Relaxed structures: InBAl2Sb4

One point defect at a time was put into InBAl2Sb4: Sb-on-Al antisite; B vacancy; Sb vacancy (next to 2 Al and 2 B). The perfect cell has 32 atoms. Its lattice was held, and the atoms relaxed.

A neutral Sb-on-Al antisite in InBAl2Sb4 (Pmm2), 32-atom cell, relaxed in PBEsol (VASP):
32
Lattice="-8.4087 0 -6.0548 8.4087 0 -6.0548 0 -8.5484 -6.0548" pbc="T T T"
Sb -2.106 -6.753 -13.713
Sb 2.106 -6.753 -13.713
Al -4.166 -6.628 -12.058
Al 0 -6.641 -12.144
Al 4.166 -6.628 -12.058
Al 0 -1.882 -12.116
Sb 0 -4.262 -10.986
Sb -4.209 -4.274 -10.882
Sb 4.209 -4.274 -10.882
Sb 0 0 -10.227
Sb 0 -8.012 -9.873
In -2.055 -4.351 -9.136
In 2.055 -4.351 -9.136
In -6.298 -4.298 -9.066
In 6.298 -4.298 -9.066
B -2.083 -0.008 -9.062
B 2.083 -0.008 -9.062
Sb -2.186 -1.879 -7.752
Sb 2.186 -1.879 -7.752
Sb -6.302 -1.838 -7.667
Sb 6.302 -1.838 -7.667
Sb -2.16 -6.737 -7.625
Sb 2.16 -6.737 -7.625
Al 0 -6.712 -6.106
Al -4.222 -1.935 -6.039
Al 4.222 -1.935 -6.039
Sb 0 -1.743 -5.904
Sb 0 -4.406 -4.814
Sb -4.23 -0.027 -4.18
Sb 4.23 -0.027 -4.18
B -2.179 -0.01 -2.97
B 2.179 -0.01 -2.97

A neutral B vacancy in InBAl2Sb4 (Pmm2), 32-atom cell, relaxed in PBEsol (VASP):
{"group": "Fmm2", "cell": {"a": 16.817, "b": 17.097, "c": 12.11}, "sites": [["Al", "16e", 0.1203, 0.1117, 0.6214], ["Al", "16e", 0.1275, 0.1109, 0.1318], ["B", "4a", 0, 0, 0.8799], ["B", "8d", 0.2404, 0, 0.8777], ["In", "8b", 0.25, 0.25, 0.3728], ["In", "8c", 0, 0.2492, 0.3851], ["Sb", "8c", 0, 0.0963, 0.4783], ["Sb", "8c", 0, 0.1042, 0.9998], ["Sb", "8d", 0.1198, 0, 0.778], ["Sb", "8d", 0.1381, 0, 0.2876], ["Sb", "16e", 0.1218, 0.249, 0.7249], ["Sb", "16e", 0.2498, 0.1074, 0.9924]]}

A neutral Sb vacancy (next to 2 Al and 2 B) in InBAl2Sb4 (Pmm2), 32-atom cell, relaxed in PBEsol (VASP):
{"group": "Fmm2", "cell": {"a": 16.817, "b": 17.097, "c": 12.11}, "sites": [["Al", "8c", 0, 0.0808, 0.0109], ["Al", "8c", 0, 0.1178, 0.4997], ["Al", "16e", 0.2474, 0.1149, 0.9999], ["B", "8d", 0.1197, 0, 0.7523], ["B", "8d", 0.1611, 0, 0.277], ["In", "16e", 0.1206, 0.2472, 0.7468], ["Sb", "4a", 0, 0, 0.6504], ["Sb", "8b", 0.25, 0.25, 0.1046], ["Sb", "8c", 0, 0.2346, 0.0908], ["Sb", "8d", 0.2395, 0, 0.6515], ["Sb", "16e", 0.1204, 0.1053, 0.869], ["Sb", "16e", 0.1265, 0.1091, 0.3648]]}
